Relaxed structures: Sc3Au2CuZn3

One point defect at a time was put into Sc3Au2CuZn3: Au vacancy; Sc-on-Au antisite; H interstitial. The perfect cell has 27 atoms. Its lattice was held, and the atoms relaxed.

Sc3Au2CuZn3 (P31m), relaxed in r2SCAN:
{"group": "P31m", "cell": {"a": 7.051, "c": 3.638}, "sites": [["Au", "2b", "1/3", "2/3", 0.5002], ["Cu", "1a", 0, 0, 0.9998], ["Sc", "3c", 0, 0.402, 0], ["Zn", "3c", 0, 0.7586, 0.4999]]}

Sc3Au2CuZn3 (P31m), relaxed in PBEsol:
{"group": "P31m", "cell": {"a": 7.016, "c": 3.596}, "sites": [["Au", "2b", "1/3", "2/3", 0.4998], ["Cu", "1a", 0, 0, 0.0001], ["Sc", "3c", 0, 0.599, 0], ["Zn", "3c", 0, 0.2441, 0.5001]]}

A neutral Au vacancy in Sc3Au2CuZn3 (P31m), 27-atom cell, relaxed in r2SCAN:
{"group": "R3", "cell": {"a": 12.213, "c": 10.914}, "sites": [["Au", "3a", 0, 0, 0.51], ["Au", "3a", 0, 0, 0.8233], ["Au", "9b", 0.0037, 0.6668, 0.8336], ["Cu", "9b", 0.0005, 0.3365, 0.6666], ["Sc", "9b", 0.0605, 0.8679, 0.3342], ["Sc", "9b", 0.0606, 0.8692, 0.9995], ["Sc", "9b", 0.0696, 0.8638, 0.6664], ["Zn", "9b", 0.1595, 0.4097, 0.1679], ["Zn", "9b", 0.1616, 0.4176, 0.8338], ["Zn", "9b", 0.1627, 0.4125, 0.498]]}

A neutral Au vacancy in Sc3Au2CuZn3 (P31m), 27-atom cell, relaxed in PBEsol:
{"group": "R3", "cell": {"a": 12.152, "c": 10.788}, "sites": [["Au", "3a", 0, 0, 0.1548], ["Au", "3a", 0, 0, 0.8451], ["Au", "9b", 0.0038, 0.6668, 0.167], ["Cu", "9b", 0.0008, 0.3373, 0], ["Sc", "9b", 0.0607, 0.8687, 0.6676], ["Sc", "9b", 0.0611, 0.8702, 0.3328], ["Sc", "9b", 0.071, 0.8638, 0.9997], ["Zn", "9b", 0.1613, 0.4109, 0.5019], ["Zn", "9b", 0.164, 0.4196, 0.1672], ["Zn", "9b", 0.1643, 0.4135, 0.8305]]}

A neutral Sc-on-Au antisite in Sc3Au2CuZn3 (P31m), 27-atom cell, relaxed in r2SCAN:
{"group": "R3", "cell": {"a": 12.213, "c": 10.914}, "sites": [["Au", "3a", 0, 0, 0.4799], ["Au", "3a", 0, 0, 0.8488], ["Au", "9b", 0.0001, 0.6714, 0.1667], ["Cu", "9b", 0.0019, 0.3268, 0.6662], ["Sc", "3a", 0, 0, 0.1712], ["Sc", "9b", 0.0591, 0.8706, 0.6662], ["Sc", "9b", 0.0724, 0.8627, 0.9934], ["Sc", "9b", 0.0753, 0.8603, 0.3419], ["Zn", "9b", 0.1577, 0.4157, 0.8332], ["Zn", "9b", 0.1616, 0.4151, 0.1636], ["Zn", "9b", 0.1642, 0.417, 0.5023]]}

A neutral Sc-on-Au antisite in Sc3Au2CuZn3 (P31m), 27-atom cell, relaxed in PBEsol:
{"group": "R3", "cell": {"a": 12.152, "c": 10.788}, "sites": [["Au", "3a", 0, 0, 0.1786], ["Au", "3a", 0, 0, 0.8168], ["Au", "9b", 0.0048, 0.6669, 0.1668], ["Cu", "9b", 0.0014, 0.3274, 0.9994], ["Sc", "3a", 0, 0, 0.5055], ["Sc", "9b", 0.061, 0.8701, 0.9993], ["Sc", "9b", 0.0718, 0.8636, 0.327], ["Sc", "9b", 0.0747, 0.8607, 0.6753], ["Zn", "9b", 0.1593, 0.4161, 0.1665], ["Zn", "9b", 0.1634, 0.4155, 0.4967], ["Zn", "9b", 0.1661, 0.4175, 0.8354]]}

A neutral H interstitial in Sc3Au2CuZn3 (P31m), 27-atom cell, relaxed in r2SCAN:
28
Lattice="7.0514 0 3.638 -3.5257 6.1067 3.638 -3.5257 -6.1067 3.638" pbc="T T T"
Cu -0.023 -0.006 0.053
Zn -0.913 -1.496 1.814
Zn 1.712 0.019 1.815
Zn -0.897 1.507 1.824
Sc -2.114 -3.618 3.648
Sc 1.391 -2.457 3.621
Sc -2.888 0.004 3.636
Cu -0.017 -0.019 3.593
Sc 4.152 -0.002 3.648
Sc 1.4 2.48 3.636
Sc -2.14 3.66 3.649
Zn -0.889 1.493 5.307
Zn -0.884 -1.467 5.431
Zn 1.671 0.009 5.431
Au -3.567 2.038 5.441
Au -0.023 4.085 5.441
Au -0.017 -4.054 5.463
Au -3.563 -2.015 5.467
Au 3.479 -2.035 5.462
Au 3.486 2.054 5.466
Zn 2.638 -4.615 5.607
Sc 1.365 -2.411 7.281
Sc -2.836 0.026 7.268
Cu -0.01 -0.029 7.274
H -0.846 1.421 7.268
Sc 1.356 2.445 7.267
Zn -0.887 -1.457 9.127
Zn 1.665 0.016 9.127

A neutral H interstitial in Sc3Au2CuZn3 (P31m), 27-atom cell, relaxed in PBEsol:
28
Lattice="7.0158 0 3.596 -3.5079 6.0758 3.596 -3.5079 -6.0758 3.596" pbc="T T T"
Cu -0.023 -0.007 0.066
Zn -0.92 -1.514 1.794
Zn 1.731 0.016 1.793
Zn -0.905 1.521 1.804
Cu -0.013 -0.023 3.537
Sc -2.107 -3.613 3.611
Sc 1.388 -2.451 3.575
Sc -2.863 0.003 3.589
Sc 4.14 -0.005 3.611
Sc 1.389 2.458 3.589
Sc -2.135 3.652 3.605
Zn -0.891 1.496 5.231
Au -0.013 -4.032 5.405
Au -3.541 -2 5.405
Au 3.458 -2.028 5.406
Zn -0.883 -1.471 5.364
Zn 1.675 0.006 5.364
Au -3.55 2.024 5.371
Au 3.462 2.044 5.405
Au -0.018 4.063 5.371
Zn 2.619 -4.582 5.555
Sc 1.354 -2.392 7.203
Sc -2.809 0.031 7.184
Cu -0.014 -0.023 7.19
H -0.86 1.439 7.185
Sc 1.338 2.425 7.184
Zn -0.889 -1.461 9.026
Zn 1.669 0.016 9.026
